Relaxed structures: NiCuAl2

In NiCuAl2, one Al atom in 16 (next to 6 Al, 2 Cu and 4 Ni) was replaced by Si or Zn. All runs used one cell of 32 atoms, in which the atoms and the lattice relaxed.

Si substituting for Al (next to 6 Al, 2 Cu and 4 Ni) in NiCuAl2 (P2/m), 1 in 16, relaxed in PBEsol (VASP):
{"group": "C2/m", "cell": {"a": 10.104, "b": 10.839, "c": 8.533, "beta": 120.52}, "sites": [["Al", "2b", 0, 0.5, 0], ["Al", "2c", 0, 0, 0.5], ["Al", "2d", 0, 0.5, 0.5], ["Al", "4g", 0, 0.2488, 0], ["Al", "4h", 0, 0.2492, 0.5], ["Al", "8j", 0.2493, 0.1243, 0.2495], ["Al", "8j", 0.2498, 0.3744, 0.249], ["Cu", "4e", 0.25, 0.25, 0], ["Cu", "4f", 0.25, 0.25, 0.5], ["Cu", "4i", 0.2471, 0, 0.9996], ["Cu", "4i", 0.2482, 0.5, 0.4978], ["Ni", "8j", 0.0002, 0.1217, 0.2455], ["Ni", "8j", 0.0012, 0.3743, 0.7515], ["Si", "2a", 0, 0, 0]]}

Zn substituting for Al (next to 6 Al, 2 Cu and 4 Ni) in NiCuAl2 (P2/m), 1 in 16, relaxed in PBEsol (VASP):
{"group": "C2/m", "cell": {"a": 10.123, "b": 10.868, "c": 8.558, "beta": 120.92}, "sites": [["Al", "2b", 0, 0.5, 0], ["Al", "2c", 0, 0, 0.5], ["Al", "2d", 0, 0.5, 0.5], ["Al", "4g", 0, 0.2485, 0], ["Al", "4h", 0, 0.2511, 0.5], ["Al", "8j", 0.2476, 0.1239, 0.2475], ["Al", "8j", 0.2494, 0.3744, 0.2504], ["Cu", "4e", 0.25, 0.25, 0], ["Cu", "4f", 0.25, 0.25, 0.5], ["Cu", "4i", 0.2489, 0, 0.9972], ["Cu", "4i", 0.2493, 0, 0.4988], ["Ni", "8j", 0.0005, 0.1267, 0.747], ["Ni", "8j", 0.0007, 0.3757, 0.7505], ["Zn", "2a", 0, 0, 0]]}
